Relaxed structures: Na3Cl2Br

Biaxial strain was applied to Na3Cl2Br in the (110) plane. Positive strain is tensile. Indices refer to the conventional cell of the ordered crystal (I4/mmm). On the cubic axes of the simpler crystal in which Cl and Br aren't told apart, (110) is of the type {100}. The atoms and the rest of the lattice relaxed, so that the only stress is the imposed one.

Na3Cl2Br (I4/mmm), relaxed in PBEsol (VASP):
{"group": "I4/mmm", "cell": {"a": 4.043, "c": 17.096}, "sites": [["Br", "2b", 0, 0, 0.5], ["Cl", "4e", 0, 0, 0.1674], ["Na", "2a", 0, 0, 0], ["Na", "4e", 0, 0, 0.329]]}

Na3Cl2Br (I4/mmm), relaxed in PBE (GPAW):
{"group": "I4/mmm", "cell": {"a": 4.113, "c": 17.387}, "sites": [["Br", "2b", 0, 0, 0.5], ["Cl", "4e", 0, 0, 0.1679], ["Na", "2a", 0, 0, 0], ["Na", "4e", 0, 0, 0.3288]]}

Na3Cl2Br (I4/mmm), relaxed in PW91 (SIESTA):
{"group": "I4/mmm", "cell": {"a": 4.13, "c": 17.463}, "sites": [["Br", "2b", 0, 0, 0.5], ["Cl", "4e", 0, 0, 0.1677], ["Na", "2a", 0, 0, 0], ["Na", "4e", 0, 0, 0.3289]]}

Na3Cl2Br (I4/mmm), +1% biaxial strain in the (110) plane, relaxed in PBEsol (VASP):
{"group": "Fmmm", "cell": {"a": 5.694, "b": 5.775, "c": 17.267}, "sites": [["Br", "4b", 0, 0, 0.5], ["Cl", "8i", 0, 0, 0.1676], ["Na", "4a", 0, 0, 0], ["Na", "8i", 0, 0, 0.3289]]}

Na3Cl2Br (I4/mmm), +1% biaxial strain in the (110) plane, relaxed in PBE (GPAW):
{"group": "Fmmm", "cell": {"a": 5.787, "b": 5.874, "c": 17.56}, "sites": [["Br", "4b", 0, 0, 0.5], ["Cl", "8i", 0, 0, 0.1681], ["Na", "4a", 0, 0, 0], ["Na", "8i", 0, 0, 0.3287]]}

Na3Cl2Br (I4/mmm), +1% biaxial strain in the (110) plane, relaxed in PW91 (SIESTA):
{"group": "Fmmm", "cell": {"a": 5.815, "b": 5.898, "c": 17.634}, "sites": [["Br", "4b", 0, 0, 0.5], ["Cl", "8i", 0, 0, 0.168], ["Na", "4a", 0, 0, 0], ["Na", "8i", 0, 0, 0.3287]]}

Na3Cl2Br (I4/mmm), +2% biaxial strain in the (110) plane, relaxed in PBEsol (VASP):
{"group": "Fmmm", "cell": {"a": 5.672, "b": 5.832, "c": 17.438}, "sites": [["Br", "4b", 0, 0, 0.5], ["Cl", "8i", 0, 0, 0.1678], ["Na", "4a", 0, 0, 0], ["Na", "8i", 0, 0, 0.3288]]}

Na3Cl2Br (I4/mmm), +2% biaxial strain in the (110) plane, relaxed in PBE (GPAW):
{"group": "Fmmm", "cell": {"a": 5.758, "b": 5.932, "c": 17.734}, "sites": [["Br", "4b", 0, 0, 0.5], ["Cl", "8i", 0, 0, 0.1683], ["Na", "4a", 0, 0, 0], ["Na", "8i", 0, 0, 0.3286]]}

Na3Cl2Br (I4/mmm), +2% biaxial strain in the (110) plane, relaxed in PW91 (SIESTA):
{"group": "Fmmm", "cell": {"a": 5.791, "b": 5.957, "c": 17.808}, "sites": [["Br", "4b", 0, 0, 0.5], ["Cl", "8i", 0, 0, 0.1682], ["Na", "4a", 0, 0, 0], ["Na", "8i", 0, 0, 0.3287]]}

Na3Cl2Br (I4/mmm), +3% biaxial strain in the (110) plane, relaxed in PBEsol (VASP):
{"group": "Fmmm", "cell": {"a": 5.651, "b": 5.89, "c": 17.609}, "sites": [["Br", "4b", 0, 0, 0.5], ["Cl", "8i", 0, 0, 0.168], ["Na", "4a", 0, 0, 0], ["Na", "8i", 0, 0, 0.3287]]}

Na3Cl2Br (I4/mmm), +3% biaxial strain in the (110) plane, relaxed in PBE (GPAW):
{"group": "Fmmm", "cell": {"a": 5.732, "b": 5.99, "c": 17.908}, "sites": [["Br", "4b", 0, 0, 0.5], ["Cl", "8i", 0, 0, 0.1686], ["Na", "4a", 0, 0, 0], ["Na", "8i", 0, 0, 0.3284]]}

Na3Cl2Br (I4/mmm), +3% biaxial strain in the (110) plane, relaxed in PW91 (SIESTA):
{"group": "Fmmm", "cell": {"a": 5.766, "b": 6.015, "c": 17.983}, "sites": [["Br", "4b", 0, 0, 0.5], ["Cl", "8i", 0, 0, 0.1684], ["Na", "4a", 0, 0, 0], ["Na", "8i", 0, 0, 0.3286]]}

Na3Cl2Br (I4/mmm), +3% biaxial strain in the (110) plane, other dimensions held, relaxed in PBEsol (VASP):
{"group": "Fmmm", "cell": {"a": 5.718, "b": 5.89, "c": 17.609}, "sites": [["Br", "4b", 0, 0, 0.5], ["Cl", "8i", 0, 0, 0.1681], ["Na", "4a", 0, 0, 0], ["Na", "8i", 0, 0, 0.3286]]}

Na3Cl2Br (I4/mmm), +3% biaxial strain in the (110) plane, other dimensions held, relaxed in PBE (GPAW):
{"group": "Fmmm", "cell": {"a": 5.816, "b": 5.99, "c": 17.908}, "sites": [["Br", "4b", 0, 0, 0.5], ["Cl", "8i", 0, 0, 0.1686], ["Na", "4a", 0, 0, 0], ["Na", "8i", 0, 0, 0.3283]]}

Na3Cl2Br (I4/mmm), +3% biaxial strain in the (110) plane, other dimensions held, relaxed in PW91 (SIESTA):
{"group": "Fmmm", "cell": {"a": 5.84, "b": 6.015, "c": 17.983}, "sites": [["Br", "4b", 0, 0, 0.5], ["Cl", "8i", 0, 0, 0.1684], ["Na", "4a", 0, 0, 0], ["Na", "8i", 0, 0, 0.3285]]}
